Crystal record: PbAl2HfO6 (P-3m1)

This crystal was modelled from PbAl2TiO6 (P-3m1; itself made from InGaO3 by substitution) by replacing Ti by Hf.

How was it computed?
We optimised the atoms and lattice with plane-wave PBE in VASP, keeping the symmetry. We then ran r2SCAN (GPAW) on the result. For comparison we relaxed it with the machine-learned potential SevenNet-l3i5.

Computing times, on virtual CPUs of a shared server
Method | k-points | One run
PBE (VASP) | 11×11×3 | not given
r2SCAN (GPAW) | 11×11×3 | 6.8 min on 6 CPUs
SevenNet-l3i5 | n/a | under 1 s on 1 CPU
One run is the wall time to compute the 10-atom cell from scratch, at fixed geometry with those k-points, plus any analysis of its bands, orbitals and charges, which differs between methods.

Spin-orbit coupling is left out of the properties listed below, though the crystal holds Pb.

Where are the atoms?
The crystal is trigonal (P-3m1). Its primitive cell in extended XYZ format, in Å:
10
Lattice="3.4813 0 0 -1.7406 3.0149 0 0 0 11.8346" pbc="T T T"
O 0 2.01 5.144
O 1.741 1.005 10.307
O 1.741 1.005 6.691
O 0 2.01 1.528
O 0 0 3.624
O 0 0 8.21
Al 1.741 1.005 8.595
Al 0 2.01 3.239
Hf 0 0 5.917
Pb 0 0 0

Hf has 8 O at 2.15 to 2.29 Å; Al has 5 O at 1.71 to 2.05 Å; Pb has 6 O at 2.52 Å.

What does the calculation predict?
Property | Method and value
Band gap (eV) | PBE gives 1.25, r2SCAN gives 1.52
Formation energy (eV/atom) | PBE gives −2.550, SevenNet-l3i5 gives −2.543
Volume per atom (Å³) | PBE gives 12.42, SevenNet-l3i5 gives 12.46
Bulk modulus (GPa) | SevenNet-l3i5 gives 147
Harmonic-mean electron mass (m_e) | PBE gives 1.060
Harmonic-mean hole mass (m_e) | PBE gives 1.53

In PBE the gap is indirect; the valence edge is mainly O p and Pb s; the conduction edge is mainly Hf d.

What is known of its stability?
At 0 K, SevenNet-l3i5 finds a vibration that is very soft or unstable.